Relaxed structures: NpIn3

In NpIn3, one Np atom in 8 was replaced by Y or Zr. All runs used one cell of 32 atoms, in which the atoms and the lattice relaxed.

NpIn3 (Pm-3m), spin-polarized, relaxed in PBEsol (VASP):
{"group": "Pm-3m", "cell": {"a": 4.548}, "sites": [["In", "3c", 0, 0.5, 0.5], ["Np", "1a", 0, 0, 0]]}

NpIn3 (Pm-3m), spin-polarized, relaxed in SOGGA11 (VASP):
{"group": "Pm-3m", "cell": {"a": 4.648}, "sites": [["In", "3c", 0, 0.5, 0.5], ["Np", "1a", 0, 0, 0]]}

NpIn3 (Pm-3m), spin-polarized, relaxed in r2SCAN (VASP):
{"group": "Pm-3m", "cell": {"a": 4.641}, "sites": [["In", "3c", 0, 0.5, 0.5], ["Np", "1a", 0, 0, 0]]}

Y substituting for Np in NpIn3 (Pm-3m), 1 in 8, spin-polarized, relaxed in PBEsol (VASP):
{"group": "Pm-3m", "cell": {"a": 9.103}, "sites": [["In", "12i", 0, 0.2513, 0.2513], ["In", "12j", 0.2501, 0.2501, 0.5], ["Np", "1b", 0.5, 0.5, 0.5], ["Np", "3c", 0, 0.5, 0.5], ["Np", "3d", 0, 0, 0.5], ["Y", "1a", 0, 0, 0]]}

Y substituting for Np in NpIn3 (Pm-3m), 1 in 8, spin-polarized, relaxed in SOGGA11 (VASP):
{"group": "Pm-3m", "cell": {"a": 9.313}, "sites": [["In", "12i", 0, 0.2525, 0.2525], ["In", "12j", 0.2505, 0.2505, 0.5], ["Np", "1b", 0.5, 0.5, 0.5], ["Np", "3c", 0, 0.5, 0.5], ["Np", "3d", 0, 0, 0.5], ["Y", "1a", 0, 0, 0]]}

Y substituting for Np in NpIn3 (Pm-3m), 1 in 8, spin-polarized, relaxed in r2SCAN (VASP):
{"group": "Pm-3m", "cell": {"a": 9.294}, "sites": [["In", "12i", 0, 0.2506, 0.2506], ["In", "12j", 0.2509, 0.2509, 0.5], ["Np", "1b", 0.5, 0.5, 0.5], ["Np", "3c", 0, 0.5, 0.5], ["Np", "3d", 0, 0, 0.5], ["Y", "1a", 0, 0, 0]]}

Zr substituting for Np in NpIn3 (Pm-3m), 1 in 8, spin-polarized, relaxed in PBEsol (VASP):
{"group": "Pm-3m", "cell": {"a": 9.067}, "sites": [["In", "12i", 0, 0.2486, 0.2486], ["In", "12j", 0.2499, 0.2499, 0.5], ["Np", "1b", 0.5, 0.5, 0.5], ["Np", "3c", 0, 0.5, 0.5], ["Np", "3d", 0, 0, 0.5], ["Zr", "1a", 0, 0, 0]]}

Zr substituting for Np in NpIn3 (Pm-3m), 1 in 8, spin-polarized, relaxed in SOGGA11 (VASP):
{"group": "Pm-3m", "cell": {"a": 9.272}, "sites": [["In", "12i", 0, 0.249, 0.249], ["In", "12j", 0.25, 0.25, 0.5], ["Np", "1b", 0.5, 0.5, 0.5], ["Np", "3c", 0, 0.5, 0.5], ["Np", "3d", 0, 0, 0.5], ["Zr", "1a", 0, 0, 0]]}

Zr substituting for Np in NpIn3 (Pm-3m), 1 in 8, spin-polarized, relaxed in r2SCAN (VASP) (doubtful):
{"group": "Pm-3m", "cell": {"a": 9.225}, "sites": [["In", "12i", 0, 0.2465, 0.2465], ["In", "12j", 0.2494, 0.2494, 0.5], ["Np", "1b", 0.5, 0.5, 0.5], ["Np", "3c", 0, 0.5, 0.5], ["Np", "3d", 0, 0, 0.5], ["Zr", "1a", 0, 0, 0]]}
